Relaxed structures: MgZnSnSe4

Shear strain was applied to MgZnSnSe4 between [001] and [100]. The strain is the decrease of the right angle between them, in hundredths of a radian. Only the atoms relaxed in the strained cells.

MgZnSnSe4 (I-4), +0.75% shear strain between [001] and [100], relaxed in PBEsol (VASP):
7
Lattice="5.5464 -2.8652 2.886 5.568 2.9069 -2.886 -5.5464 2.8652 2.886" pbc="T T T"
Zn 0 0.004 0.003
Mg 5.557 0.015 0.006
Sn 2.789 2.897 0.002
Se -1.438 4.277 1.281
Se 7.02 1.628 1.39
Se 1.472 1.286 1.488
Se 4.082 -1.376 1.602

MgZnSnSe4 (I-4), +1.5% shear strain between [001] and [100], relaxed in PBEsol (VASP):
7
Lattice="5.5356 -2.8443 2.886 5.5789 2.9277 -2.886 -5.5356 2.8443 2.886" pbc="T T T"
Zn 0 0.009 0.005
Mg 5.557 0.03 0.012
Sn 2.8 2.907 0.004
Se -1.414 4.275 1.28
Se 7.021 1.652 1.386
Se 1.481 1.29 1.484
Se 4.069 -1.358 1.601

MgZnSnSe4 (I-4), +2.25% shear strain between [001] and [100], relaxed in PBEsol (VASP):
7
Lattice="5.5247 -2.8235 2.886 5.5897 2.9485 -2.886 -5.5247 2.8235 2.886" pbc="T T T"
Zn 0 0.014 0.008
Sn 2.811 2.918 0.006
Se -1.389 4.272 1.279
Se 7.021 1.676 1.382
Se 1.491 1.294 1.48
Se 4.056 -1.341 1.6
Mg 0.032 2.868 2.904
